Relaxed structures: Fe4Ni

Films of Fe4Ni were cut with (0001) or (10-11) faces. Each has the bulk's composition, and bare surfaces. Indices refer to the conventional cell of the ordered crystal (R-3m). On the cubic axes of the simpler crystal in which Fe and Ni aren't told apart, (0001) is of the type {111} and (10-11) is of the type {733}. The in-plane lattice was held at the bulk's, and all atoms relaxed.

Fe4Ni (R-3m), spin-polarized, relaxed in r2SCAN:
{"group": "R-3m", "cell": {"a": 2.56, "c": 31.144}, "sites": [["Fe", "6c", 0, 0, 0.2006], ["Fe", "6c", 0, 0, 0.3982], ["Ni", "3a", 0, 0, 0]]}

Fe4Ni (R-3m), spin-polarized, relaxed in PBEsol (doubtful):
{"group": "R-3m", "cell": {"a": 2.425, "c": 29.979}, "sites": [["Fe", "6c", 0, 0, 0.1995], ["Fe", "6c", 0, 0, 0.4014], ["Ni", "3a", 0, 0, 0]]}

The (0001) surface of Fe4Ni (R-3m), 10.0 Å film, spin-polarized, relaxed in r2SCAN:
5
Lattice="2.5602 0 0 -1.2801 2.2172 0 0 0 21.0262" pbc="T T F"
Fe 0 0 6.404
Fe 0 1.478 8.502
Ni 1.28 0.739 10.513
Fe 0 0 12.524
Fe 0 1.478 14.622

The (0001) surface of Fe4Ni (R-3m), 10.0 Å film, spin-polarized, relaxed in PBEsol (doubtful):
5
Lattice="2.4249 0 0 -1.2124 2.1 0 0 0 21.0262" pbc="T T F"
Fe 0 0 6.543
Fe 0 1.4 8.469
Ni 1.212 0.7 10.513
Fe 0 0 12.557
Fe 0 1.4 14.483

The (10-11) surface of Fe4Ni (R-3m), 8.4 Å film, spin-polarized, relaxed in r2SCAN:
20
Lattice="10.4858 -0.0202 0 -0.3076 2.5416 0 0 0 20.9671" pbc="T T F"
Fe 8.013 2.259 6.487
Fe 4.01 0.485 6.691
Ni 10.053 1.217 7.371
Fe 5.802 1.992 7.516
Fe 1.721 0.208 7.855
Fe 7.945 0.962 8.622
Fe 3.628 1.729 8.823
Ni 9.828 2.479 9.423
Fe 5.839 0.707 9.857
Fe 1.509 1.472 10.11
Fe 7.759 2.229 10.857
Fe 3.736 0.452 11.11
Ni 9.925 1.201 11.544
Fe 5.639 1.972 12.144
Fe 1.631 0.197 12.345
Fe 7.854 0.951 13.112
Fe 3.466 1.709 13.451
Ni 9.701 2.464 13.596
Fe 5.565 0.674 14.276
Fe 1.254 1.441 14.48

The (10-11) surface of Fe4Ni (R-3m), 8.4 Å film, spin-polarized, relaxed in PBEsol:
20
Lattice="10.0905 0.0001 0 -0.2914 2.4073 0 0 0 20.9671" pbc="T T F"
Fe 7.458 2.124 6.39
Fe 3.583 0.434 6.606
Ni 9.504 1.15 7.261
Fe 5.406 1.876 7.524
Fe 1.554 0.188 7.832
Fe 7.547 0.914 8.589
Fe 3.433 1.637 8.824
Ni 9.419 2.361 9.388
Fe 5.582 0.676 9.849
Fe 1.465 1.399 10.107
Fe 7.46 2.124 10.86
Fe 3.634 0.44 11.119
Ni 9.596 1.162 11.579
Fe 5.492 1.886 12.143
Fe 1.669 0.202 12.378
Fe 7.663 0.928 13.135
Fe 3.519 1.647 13.443
Ni 9.511 2.373 13.706
Fe 5.634 0.682 14.361
Fe 1.467 1.399 14.577
